Relaxed structures: KCuHfS3

In KCuHfS3, one Hf atom in 6 was replaced by Ti, Nb or Sb. All runs used one cell of 36 atoms, in which the atoms and the lattice relaxed.

KCuHfS3 (Cmcm), relaxed in r2SCAN:
{"group": "Cmcm", "cell": {"a": 3.724, "b": 14.107, "c": 9.751}, "sites": [["Cu", "4c", 0, 0.4645, 0.25], ["Hf", "4a", 0, 0, 0], ["K", "4c", 0, 0.2556, 0.75], ["S", "4c", 0, 0.0623, 0.25], ["S", "8f", 0, 0.3795, 0.0517]]}

KCuHfS3 (Cmcm), relaxed in r2SCAN+D3(BJ)-ATM:
{"group": "Cmcm", "cell": {"a": 3.708, "b": 13.92, "c": 9.715}, "sites": [["Cu", "4c", 0, 0.4636, 0.25], ["Hf", "4a", 0, 0, 0], ["K", "4c", 0, 0.2556, 0.75], ["S", "4c", 0, 0.0629, 0.25], ["S", "8f", 0, 0.3777, 0.0513]]}

KCuHfS3 (Cmcm), relaxed in HSE06:
{"group": "Cmcm", "cell": {"a": 3.735, "b": 14.238, "c": 9.768}, "sites": [["Cu", "4c", 0, 0.464, 0.25], ["Hf", "4a", 0, 0, 0], ["K", "4c", 0, 0.2558, 0.75], ["S", "4c", 0, 0.062, 0.25], ["S", "8f", 0, 0.3807, 0.0496]]}

Ti substituting for Hf in KCuHfS3 (Cmcm), 1 in 6, relaxed in r2SCAN:
{"group": "C2/m", "cell": {"a": 14.105, "b": 11.117, "c": 9.713, "beta": 90.11}, "sites": [["Cu", "4i", 0.0357, 0.5, 0.2502], ["Cu", "8j", 0.0356, 0.1648, 0.2483], ["Hf", "2c", 0, 0, 0.5], ["Hf", "4g", 0, 0.3311, 0], ["Hf", "4h", 0, 0.3333, 0.5], ["K", "4i", 0.2446, 0.5, 0.7515], ["K", "8j", 0.2445, 0.1666, 0.7513], ["S", "4i", 0.0619, 0, 0.7534], ["S", "4i", 0.1206, 0.5, 0.0519], ["S", "4i", 0.1209, 0.5, 0.4489], ["S", "8j", 0.0625, 0.3328, 0.7503], ["S", "8j", 0.1178, 0.1611, 0.0494], ["S", "8j", 0.1208, 0.1666, 0.4479], ["Ti", "2a", 0, 0, 0]]}

Ti substituting for Hf in KCuHfS3 (Cmcm), 1 in 6, relaxed in PBEsol:
{"group": "C2/m", "cell": {"a": 13.995, "b": 10.983, "c": 9.596, "beta": 90.15}, "sites": [["Cu", "4i", 0.0339, 0.5, 0.2502], ["Cu", "8j", 0.0341, 0.1654, 0.2487], ["Hf", "2c", 0, 0, 0.5], ["Hf", "4g", 0, 0.331, 0], ["Hf", "4h", 0, 0.3333, 0.5], ["K", "4i", 0.2459, 0.5, 0.7513], ["K", "8j", 0.2458, 0.1666, 0.7515], ["S", "4i", 0.0638, 0, 0.754], ["S", "4i", 0.1213, 0.5, 0.0526], ["S", "4i", 0.1218, 0.5, 0.4482], ["S", "8j", 0.0648, 0.3328, 0.7504], ["S", "8j", 0.1184, 0.1606, 0.05], ["S", "8j", 0.1218, 0.1666, 0.4476], ["Ti", "2a", 0, 0, 0]]}

Ti substituting for Hf in KCuHfS3 (Cmcm), 1 in 6, relaxed in r2SCAN+D3(BJ)-ATM:
{"group": "C2/m", "cell": {"a": 13.922, "b": 11.066, "c": 9.674, "beta": 90.11}, "sites": [["Cu", "4i", 0.0364, 0.5, 0.2501], ["Cu", "8j", 0.0365, 0.1649, 0.2484], ["Hf", "2c", 0, 0, 0.5], ["Hf", "4g", 0, 0.3311, 0], ["Hf", "4h", 0, 0.3333, 0.5], ["K", "4i", 0.2447, 0.5, 0.7513], ["K", "8j", 0.2447, 0.1667, 0.7515], ["S", "4i", 0.0624, 0, 0.7536], ["S", "4i", 0.1224, 0.5, 0.0514], ["S", "4i", 0.1227, 0.5, 0.4492], ["S", "8j", 0.063, 0.3328, 0.7503], ["S", "8j", 0.1195, 0.1611, 0.049], ["S", "8j", 0.1226, 0.1665, 0.4484], ["Ti", "2a", 0, 0, 0]]}

Ti substituting for Hf in KCuHfS3 (Cmcm), 1 in 6, relaxed in HSE06:
{"group": "C2/m", "cell": {"a": 14.236, "b": 11.139, "c": 9.721, "beta": 90.09}, "sites": [["Cu", "4i", 0.0361, 0.5, 0.2501], ["Cu", "8j", 0.0362, 0.1652, 0.2487], ["Hf", "2c", 0, 0, 0.5], ["Hf", "4g", 0, 0.331, 0], ["Hf", "4h", 0, 0.3332, 0.5], ["K", "4i", 0.2445, 0.5, 0.7515], ["K", "8j", 0.2441, 0.1664, 0.7508], ["S", "4i", 0.0614, 0, 0.7544], ["S", "4i", 0.1195, 0.5, 0.0496], ["S", "4i", 0.1197, 0.5, 0.451], ["S", "8j", 0.0622, 0.3327, 0.7504], ["S", "8j", 0.1162, 0.1598, 0.0467], ["S", "8j", 0.1198, 0.1664, 0.4503], ["Ti", "2a", 0, 0, 0]]}

Nb substituting for Hf in KCuHfS3 (Cmcm), 1 in 6, spin-polarized, relaxed in r2SCAN:
{"group": "C2/m", "cell": {"a": 14.139, "b": 11.135, "c": 9.72, "beta": 90.09}, "sites": [["Cu", "4i", 0.0349, 0.5, 0.251], ["Cu", "8j", 0.0357, 0.1629, 0.2466], ["Hf", "2c", 0, 0, 0.5], ["Hf", "4g", 0, 0.3305, 0], ["Hf", "4h", 0, 0.3338, 0.5], ["K", "4i", 0.2436, 0.5, 0.7543], ["K", "8j", 0.2455, 0.1667, 0.7517], ["Nb", "2a", 0, 0, 0], ["S", "4i", 0.0628, 0, 0.7532], ["S", "4i", 0.1195, 0.5, 0.0525], ["S", "4i", 0.1206, 0.5, 0.4491], ["S", "8j", 0.0622, 0.3318, 0.7497], ["S", "8j", 0.12, 0.166, 0.4471], ["S", "8j", 0.1209, 0.1654, 0.0511]]}

Nb substituting for Hf in KCuHfS3 (Cmcm), 1 in 6, spin-polarized, relaxed in PBEsol:
{"group": "C2/m", "cell": {"a": 14.044, "b": 10.977, "c": 9.603, "beta": 90.04}, "sites": [["Cu", "4i", 0.033, 0.5, 0.251], ["Cu", "8j", 0.0343, 0.1631, 0.2469], ["Hf", "2c", 0, 0, 0.5], ["Hf", "4g", 0, 0.3293, 0], ["Hf", "4h", 0, 0.3337, 0.5], ["K", "4i", 0.2443, 0.5, 0.7539], ["K", "8j", 0.2472, 0.1667, 0.7526], ["Nb", "2a", 0, 0, 0], ["S", "4i", 0.0649, 0, 0.7534], ["S", "4i", 0.1199, 0.5, 0.053], ["S", "4i", 0.1215, 0.5, 0.4481], ["S", "8j", 0.0644, 0.3314, 0.7497], ["S", "8j", 0.121, 0.166, 0.4463], ["S", "8j", 0.1218, 0.1637, 0.0517]]}

Nb substituting for Hf in KCuHfS3 (Cmcm), 1 in 6, spin-polarized, relaxed in r2SCAN+D3(BJ)-ATM:
{"group": "C2/m", "cell": {"a": 13.954, "b": 11.082, "c": 9.682, "beta": 90.11}, "sites": [["Cu", "4i", 0.0357, 0.5, 0.251], ["Cu", "8j", 0.0366, 0.163, 0.2468], ["Hf", "2c", 0, 0, 0.5], ["Hf", "4g", 0, 0.3303, 0], ["Hf", "4h", 0, 0.3337, 0.5], ["K", "4i", 0.2436, 0.5, 0.7538], ["K", "8j", 0.2456, 0.1667, 0.7515], ["Nb", "2a", 0, 0, 0], ["S", "4i", 0.0634, 0, 0.7532], ["S", "4i", 0.1212, 0.5, 0.0521], ["S", "4i", 0.1225, 0.5, 0.4496], ["S", "8j", 0.0628, 0.3318, 0.7498], ["S", "8j", 0.1219, 0.166, 0.4476], ["S", "8j", 0.1228, 0.1653, 0.0508]]}

Nb substituting for Hf in KCuHfS3 (Cmcm), 1 in 6, spin-polarized, relaxed in HSE06:
{"group": "C2/m", "cell": {"a": 14.268, "b": 11.165, "c": 9.727, "beta": 90.15}, "sites": [["Cu", "4i", 0.0353, 0.5, 0.2507], ["Cu", "8j", 0.0361, 0.1632, 0.247], ["Hf", "2c", 0, 0, 0.5], ["Hf", "4g", 0, 0.3305, 0], ["Hf", "4h", 0, 0.3336, 0.5], ["K", "4i", 0.2436, 0.5, 0.755], ["K", "8j", 0.2454, 0.1668, 0.7518], ["Nb", "2a", 0, 0, 0], ["S", "4i", 0.0624, 0, 0.7543], ["S", "4i", 0.1185, 0.5, 0.0503], ["S", "4i", 0.1194, 0.5, 0.4513], ["S", "8j", 0.062, 0.3318, 0.7498], ["S", "8j", 0.119, 0.1658, 0.4496], ["S", "8j", 0.1193, 0.1649, 0.0487]]}

Sb substituting for Hf in KCuHfS3 (Cmcm), 1 in 6, relaxed in r2SCAN:
{"group": "C2/m", "cell": {"a": 14.101, "b": 11.253, "c": 9.831, "beta": 90.51}, "sites": [["Cu", "4i", 0.0356, 0.5, 0.7508], ["Cu", "8j", 0.0355, 0.1743, 0.744], ["Hf", "2c", 0, 0, 0.5], ["Hf", "4g", 0, 0.3357, 0], ["Hf", "4h", 0, 0.3338, 0.5], ["K", "4i", 0.2469, 0.5, 0.2477], ["K", "8j", 0.243, 0.166, 0.2505], ["S", "4i", 0.0607, 0, 0.2569], ["S", "4i", 0.12, 0.5, 0.554], ["S", "4i", 0.1213, 0.5, 0.9484], ["S", "8j", 0.063, 0.3357, 0.2515], ["S", "8j", 0.1206, 0.1675, 0.5502], ["S", "8j", 0.1208, 0.1746, 0.9445], ["Sb", "2a", 0, 0, 0]]}

Sb substituting for Hf in KCuHfS3 (Cmcm), 1 in 6, relaxed in PBEsol:
{"group": "C2/m", "cell": {"a": 13.994, "b": 11.122, "c": 9.719, "beta": 90.64}, "sites": [["Cu", "4i", 0.0343, 0.5, 0.7509], ["Cu", "8j", 0.0337, 0.1738, 0.7436], ["Hf", "2c", 0, 0, 0.5], ["Hf", "4g", 0, 0.3363, 0], ["Hf", "4h", 0, 0.3339, 0.5], ["K", "4i", 0.2483, 0.5, 0.2471], ["K", "8j", 0.2442, 0.1662, 0.2503], ["S", "4i", 0.0629, 0, 0.2573], ["S", "4i", 0.1209, 0.5, 0.5549], ["S", "4i", 0.1225, 0.5, 0.948], ["S", "8j", 0.065, 0.3359, 0.2517], ["S", "8j", 0.1213, 0.175, 0.9439], ["S", "8j", 0.1215, 0.1675, 0.551], ["Sb", "2a", 0, 0, 0]]}

Sb substituting for Hf in KCuHfS3 (Cmcm), 1 in 6, relaxed in r2SCAN+D3(BJ)-ATM:
{"group": "C2/m", "cell": {"a": 13.912, "b": 11.202, "c": 9.792, "beta": 90.54}, "sites": [["Cu", "4i", 0.0365, 0.5, 0.7508], ["Cu", "8j", 0.0365, 0.1742, 0.7441], ["Hf", "2c", 0, 0, 0.5], ["Hf", "4g", 0, 0.3357, 0], ["Hf", "4h", 0, 0.3338, 0.5], ["K", "4i", 0.247, 0.5, 0.2481], ["K", "8j", 0.2431, 0.1659, 0.2504], ["S", "4i", 0.061, 0, 0.2566], ["S", "4i", 0.1219, 0.5, 0.5535], ["S", "4i", 0.1233, 0.5, 0.949], ["S", "8j", 0.0635, 0.3357, 0.2514], ["S", "8j", 0.1225, 0.1675, 0.5498], ["S", "8j", 0.1226, 0.1744, 0.9454], ["Sb", "2a", 0, 0, 0]]}

Sb substituting for Hf in KCuHfS3 (Cmcm), 1 in 6, relaxed in HSE06:
{"group": "C2/m", "cell": {"a": 14.231, "b": 11.288, "c": 9.819, "beta": 90.52}, "sites": [["Cu", "4i", 0.0369, 0.5, 0.7515], ["Cu", "8j", 0.0377, 0.175, 0.7432], ["Hf", "2c", 0, 0, 0.5], ["Hf", "4g", 0, 0.3354, 0], ["Hf", "4h", 0, 0.3341, 0.5], ["K", "4i", 0.2453, 0.5, 0.2508], ["K", "8j", 0.242, 0.1661, 0.2512], ["S", "4i", 0.0588, 0, 0.2535], ["S", "4i", 0.1191, 0.5, 0.5518], ["S", "4i", 0.1199, 0.5, 0.9522], ["S", "8j", 0.0623, 0.3352, 0.251], ["S", "8j", 0.1191, 0.1712, 0.9474], ["S", "8j", 0.1197, 0.1671, 0.5462], ["Sb", "2a", 0, 0, 0]]}
